Relaxed structures: Hf2Se3

One point defect at a time was put into Hf2Se3: Se vacancy (5-fold site); Hf vacancy (site 1 of 2); Se interstitial. The perfect cell has 30 atoms. Its lattice was held, and the atoms relaxed.

A neutral Se vacancy (5-fold site) in Hf2Se3 (P21/m), 30-atom cell, relaxed in r2SCAN:
29
Lattice="-6.7215 3.7647 -0.0073 6.7215 7.5293 0.0073 2.2474 -3.7647 -9.1731" pbc="T T T"
Se 7.284 2.8 -9.116
Se 0.55 2.85 -9.132
Hf 2.839 -0.939 -7.737
Hf 2.828 2.827 -7.736
Hf 2.857 6.586 -7.724
Se -1.65 2.824 -6.289
Se 5.046 2.77 -6.197
Se 5.1 6.643 -6.227
Se 1.66 0.945 -6.066
Se 1.649 4.702 -6.071
Se 1.673 8.47 -6.043
Hf -0.697 1.033 -4.557
Hf -3.686 2.845 -4.586
Hf 2.946 2.815 -4.597
Hf -0.715 4.611 -4.551
Hf 5.96 4.714 -4.604
Hf 3.017 6.572 -4.588
Se 0.574 -0.902 -3.117
Se 0.565 6.546 -3.12
Se -2.827 0.932 -2.936
Se -2.854 4.738 -2.923
Se 3.886 4.68 -2.917
Hf -0.565 8.475 -1.461
Hf -0.602 0.875 -1.423
Hf -0.619 4.767 -1.427
Se -5.057 4.718 -0.082
Se 1.654 4.698 -0.081
Se -1.652 2.818 -0.01
Se 1.694 8.469 -0.037

A neutral Se vacancy (5-fold site) in Hf2Se3 (P21/m), 30-atom cell, relaxed in PBEsol (doubtful: it relaxed to a cell whose proportions differ from the given one's by over 8%):
29
Lattice="-6.5336 3.6512 0.0019 6.5336 7.3025 -0.0019 2.1971 -3.6512 -9.2328" pbc="T T T"
Se 0.474 -0.917 -9.218
Se 7.008 2.728 -9.163
Se 0.465 2.751 -9.171
Hf 2.724 -0.911 -7.873
Hf 2.729 2.751 -7.844
Hf 2.755 6.373 -7.841
Se -1.606 2.74 -6.33
Se 4.908 2.7 -6.263
Se 4.96 6.431 -6.289
Se 1.594 0.922 -6.155
Se 1.574 4.558 -6.161
Se 1.611 8.211 -6.134
Hf -0.667 0.966 -4.593
Hf 2.862 2.741 -4.619
Hf -3.605 2.765 -4.613
Hf -0.68 4.516 -4.588
Hf 5.828 4.567 -4.615
Hf 2.918 6.358 -4.617
Se 0.604 -0.872 -3.08
Se 0.602 6.347 -3.079
Se -2.737 0.905 -2.929
Se 3.79 4.535 -2.901
Se -2.761 4.599 -2.91
Hf -0.55 0.859 -1.38
Hf -0.563 4.613 -1.383
Hf -0.51 8.219 -1.406
Se -4.817 4.566 -0.086
Se 1.708 4.564 -0.095
Se 1.749 8.211 -0.065

A neutral Hf vacancy (site 1 of 2) in Hf2Se3 (P21/m), 30-atom cell, relaxed in r2SCAN:
29
Lattice="-6.7215 3.7647 -0.0073 6.7215 7.5293 0.0073 2.2474 -3.7647 -9.1731" pbc="T T T"
Se 0.555 2.819 -9.124
Se 7.297 2.837 -9.131
Hf 2.854 2.746 -7.816
Hf 2.861 6.673 -7.795
Se 5.068 2.826 -6.263
Se -1.696 2.837 -6.201
Se 5.068 6.576 -6.236
Se 1.677 0.94 -6.059
Se 1.678 4.707 -6.096
Se 1.671 8.459 -6.028
Hf -0.676 0.966 -4.643
Hf -3.769 2.83 -4.62
Hf 2.985 2.836 -4.579
Hf -0.696 4.726 -4.611
Hf 5.994 4.668 -4.573
Hf 2.965 6.553 -4.562
Se 0.573 -0.931 -3.096
Se 0.599 2.834 -3.08
Se 0.57 6.57 -3.06
Se -2.786 0.934 -2.981
Se -2.807 4.714 -2.962
Se 3.897 4.694 -2.892
Hf -0.584 8.464 -1.431
Hf -0.54 1.019 -1.315
Hf -0.567 4.637 -1.323
Se -1.759 2.818 -0.052
Se -5.072 4.723 -0.024
Se 1.641 4.694 -0.029
Se 1.663 8.477 -0.036

A neutral Hf vacancy (site 1 of 2) in Hf2Se3 (P21/m), 30-atom cell, relaxed in PBEsol (doubtful: it relaxed to a cell whose proportions differ from the given one's by over 8%):
29
Lattice="-6.5336 3.6512 0.0019 6.5336 7.3025 -0.0019 2.1971 -3.6512 -9.2328" pbc="T T T"
Se -2.682 0.975 -9.228
Se 0.473 2.732 -9.166
Se 7.022 2.75 -9.18
Hf 2.772 2.675 -7.896
Hf 2.771 6.46 -7.873
Se 4.946 2.746 -6.329
Se -1.632 2.753 -6.263
Se 4.938 6.371 -6.289
Se 1.616 0.9 -6.161
Se 1.603 4.561 -6.209
Se 1.606 8.223 -6.123
Hf -0.636 0.939 -4.654
Hf -3.664 2.754 -4.642
Hf 2.889 2.759 -4.636
Hf 5.857 4.518 -4.6
Hf -0.642 4.589 -4.629
Hf 2.85 6.345 -4.612
Se 0.597 -0.908 -3.064
Se 0.626 2.749 -3.06
Se -2.715 0.899 -2.983
Se -2.724 4.584 -2.962
Se 0.603 6.376 -3.022
Se 3.794 4.552 -2.905
Hf -0.55 8.214 -1.389
Hf -0.514 0.974 -1.315
Hf -0.536 4.503 -1.313
Se -1.797 2.73 -0.06
Se 1.704 8.225 -0.061
Se 1.651 4.503 -0.01

A neutral Se interstitial in Hf2Se3 (P21/m), 30-atom cell, relaxed in r2SCAN:
31
Lattice="-6.7215 3.7647 -0.0073 6.7215 7.5293 0.0073 2.2474 -3.7647 -9.1731" pbc="T T T"
Se 0.704 2.804 -9.118
Se 4.101 0.496 -8.93
Se 4.064 5.115 -8.913
Hf 3.05 2.795 -7.974
Hf 2.588 -1.04 -7.71
Hf 2.616 6.73 -7.702
Se -1.71 -0.766 -6.334
Se -1.738 2.671 -6.282
Se 5.091 2.817 -6.263
Se 1.732 4.628 -6.113
Se 1.736 0.996 -6.021
Se 1.676 8.488 -5.923
Hf -0.736 4.465 -4.714
Hf 5.88 4.956 -4.695
Hf -0.729 0.925 -4.553
Hf 3.074 2.92 -4.554
Hf -3.7 2.818 -4.507
Hf 3.07 6.535 -4.547
Se 0.347 6.594 -3.624
Se 0.618 -0.933 -3.065
Se 0.653 2.802 -3.092
Se -2.808 0.941 -2.887
Se -2.683 4.745 -2.944
Se 4.028 4.665 -2.848
Hf -0.233 4.848 -1.5
Hf -0.26 8.321 -1.479
Hf -0.622 0.937 -1.393
Se 1.76 6.577 -1.228
Se -1.7 2.964 -0.092
Se -5.128 4.719 -0.057
Se 5.035 6.464 -0.053

A neutral Se interstitial in Hf2Se3 (P21/m), 30-atom cell, relaxed in PBEsol (doubtful: it relaxed to a cell whose proportions differ from the given one's by over 8%):
31
Lattice="-6.5336 3.6512 0.0019 6.5336 7.3025 -0.0019 2.1971 -3.6512 -9.2328" pbc="T T T"
Se 0.619 2.724 -9.155
Se 4.103 0.475 -8.991
Se 4.058 4.948 -8.961
Hf 2.937 2.703 -7.979
Hf 2.508 -0.982 -7.815
Hf 2.536 6.52 -7.813
Se -1.644 -0.74 -6.41
Se -1.685 2.593 -6.355
Se 5.001 2.73 -6.32
Se 1.648 4.501 -6.19
Se 1.633 0.965 -6.127
Se 1.623 8.231 -6.005
Hf -0.72 4.334 -4.724
Hf 5.737 4.807 -4.723
Hf -0.694 0.905 -4.579
Hf -3.595 2.772 -4.555
Hf 2.983 2.789 -4.622
Hf 3 6.322 -4.609
Se 0.4 6.4 -3.58
Se 0.671 2.717 -3.07
Se 0.634 -0.896 -3.046
Se -2.742 0.906 -2.904
Se 3.913 4.51 -2.868
Se -2.613 4.612 -2.91
Hf -0.249 4.684 -1.458
Hf -0.584 0.923 -1.369
Hf -0.264 8.085 -1.44
Se 1.759 6.369 -1.201
Se -1.75 2.883 -0.093
Se -4.903 4.572 -0.078
Se 4.813 6.266 -0.067
